Relaxed structures: TaPd3

In TaPd3, one Ta atom in 9 was replaced by Al, As or Rh. All runs used one cell of 36 atoms, in which the atoms and the lattice relaxed.

Al substituting for Ta in TaPd3 (I4/mmm), 1 in 9, relaxed in r2SCAN:
{"group": "I4/mmm", "cell": {"a": 11.699, "c": 7.954}, "sites": [["Al", "2a", 0, 0, 0], ["Pd", "2b", 0, 0, 0.5], ["Pd", "4d", 0, 0.5, 0.25], ["Pd", "8h", 0.1674, 0.1674, 0], ["Pd", "8j", 0, 0.3332, 0.5], ["Pd", "16k", 0.1666, 0.3334, 0.25], ["Pd", "16n", 0, 0.1663, 0.2509], ["Ta", "8h", 0.1676, 0.1676, 0.5], ["Ta", "8i", 0, 0.3322, 0]]}

Al substituting for Ta in TaPd3 (I4/mmm), 1 in 9, relaxed in PBEsol:
{"group": "I4/mmm", "cell": {"a": 11.638, "c": 7.904}, "sites": [["Al", "2a", 0, 0, 0], ["Pd", "2b", 0, 0, 0.5], ["Pd", "4d", 0, 0.5, 0.25], ["Pd", "8h", 0.1674, 0.1674, 0], ["Pd", "8j", 0, 0.3333, 0.5], ["Pd", "16k", 0.1666, 0.3334, 0.25], ["Pd", "16n", 0, 0.1663, 0.2509], ["Ta", "8h", 0.1675, 0.1675, 0.5], ["Ta", "8i", 0, 0.3322, 0]]}

Al substituting for Ta in TaPd3 (I4/mmm), 1 in 9, relaxed in HSE06:
{"group": "I4/mmm", "cell": {"a": 11.673, "c": 7.952}, "sites": [["Al", "2a", 0, 0, 0], ["Pd", "2b", 0, 0, 0.5], ["Pd", "4d", 0, 0.5, 0.25], ["Pd", "8h", 0.1677, 0.1677, 0], ["Pd", "8j", 0, 0.3334, 0.5], ["Pd", "16k", 0.1666, 0.3334, 0.25], ["Pd", "16n", 0, 0.1663, 0.2511], ["Ta", "8h", 0.1677, 0.1677, 0.5], ["Ta", "8i", 0, 0.332, 0]]}

As substituting for Ta in TaPd3 (I4/mmm), 1 in 9, relaxed in r2SCAN:
{"group": "I4/mmm", "cell": {"a": 11.704, "c": 7.984}, "sites": [["As", "2a", 0, 0, 0], ["Pd", "2b", 0, 0, 0.5], ["Pd", "4d", 0, 0.5, 0.25], ["Pd", "8h", 0.1679, 0.1679, 0], ["Pd", "8j", 0, 0.334, 0.5], ["Pd", "16k", 0.1665, 0.3335, 0.25], ["Pd", "16n", 0, 0.1668, 0.2543], ["Ta", "8h", 0.1685, 0.1685, 0.5], ["Ta", "8i", 0, 0.3337, 0]]}

As substituting for Ta in TaPd3 (I4/mmm), 1 in 9, relaxed in PBEsol:
{"group": "I4/mmm", "cell": {"a": 11.639, "c": 7.934}, "sites": [["As", "2a", 0, 0, 0], ["Pd", "2b", 0, 0, 0.5], ["Pd", "4d", 0, 0.5, 0.25], ["Pd", "8h", 0.1677, 0.1677, 0], ["Pd", "8j", 0, 0.334, 0.5], ["Pd", "16k", 0.1665, 0.3335, 0.25], ["Pd", "16n", 0, 0.1668, 0.2539], ["Ta", "8h", 0.1683, 0.1683, 0.5], ["Ta", "8i", 0, 0.3333, 0]]}

As substituting for Ta in TaPd3 (I4/mmm), 1 in 9, relaxed in HSE06:
{"group": "I4/mmm", "cell": {"a": 11.67, "c": 7.983}, "sites": [["As", "2a", 0, 0, 0], ["Pd", "2b", 0, 0, 0.5], ["Pd", "4d", 0, 0.5, 0.25], ["Pd", "8h", 0.1673, 0.1673, 0], ["Pd", "8j", 0, 0.3342, 0.5], ["Pd", "16k", 0.1665, 0.3335, 0.25], ["Pd", "16n", 0, 0.1667, 0.2546], ["Ta", "8h", 0.1687, 0.1687, 0.5], ["Ta", "8i", 0, 0.3333, 0]]}

Rh substituting for Ta in TaPd3 (I4/mmm), 1 in 9, relaxed in r2SCAN:
{"group": "I4/mmm", "cell": {"a": 11.694, "c": 7.963}, "sites": [["Pd", "2b", 0, 0, 0.5], ["Pd", "4d", 0, 0.5, 0.25], ["Pd", "8h", 0.1694, 0.1694, 0], ["Pd", "8j", 0, 0.3319, 0.5], ["Pd", "16k", 0.1662, 0.3338, 0.25], ["Pd", "16n", 0, 0.1654, 0.2507], ["Rh", "2a", 0, 0, 0], ["Ta", "8h", 0.1674, 0.1674, 0.5], ["Ta", "8i", 0, 0.3333, 0]]}

Rh substituting for Ta in TaPd3 (I4/mmm), 1 in 9, relaxed in PBEsol:
{"group": "I4/mmm", "cell": {"a": 11.631, "c": 7.911}, "sites": [["Pd", "2b", 0, 0, 0.5], ["Pd", "4d", 0, 0.5, 0.25], ["Pd", "8h", 0.1691, 0.1691, 0], ["Pd", "8j", 0, 0.3319, 0.5], ["Pd", "16k", 0.1663, 0.3337, 0.25], ["Pd", "16n", 0, 0.1652, 0.2504], ["Rh", "2a", 0, 0, 0], ["Ta", "8h", 0.1673, 0.1673, 0.5], ["Ta", "8i", 0, 0.333, 0]]}

Rh substituting for Ta in TaPd3 (I4/mmm), 1 in 9, relaxed in HSE06:
{"group": "I4/mmm", "cell": {"a": 11.665, "c": 7.961}, "sites": [["Pd", "2b", 0, 0, 0.5], ["Pd", "4d", 0, 0.5, 0.25], ["Pd", "8h", 0.17, 0.17, 0], ["Pd", "8j", 0, 0.3322, 0.5], ["Pd", "16k", 0.1663, 0.3337, 0.25], ["Pd", "16n", 0, 0.1654, 0.2507], ["Rh", "2a", 0, 0, 0], ["Ta", "8h", 0.1674, 0.1674, 0.5], ["Ta", "8i", 0, 0.3331, 0]]}
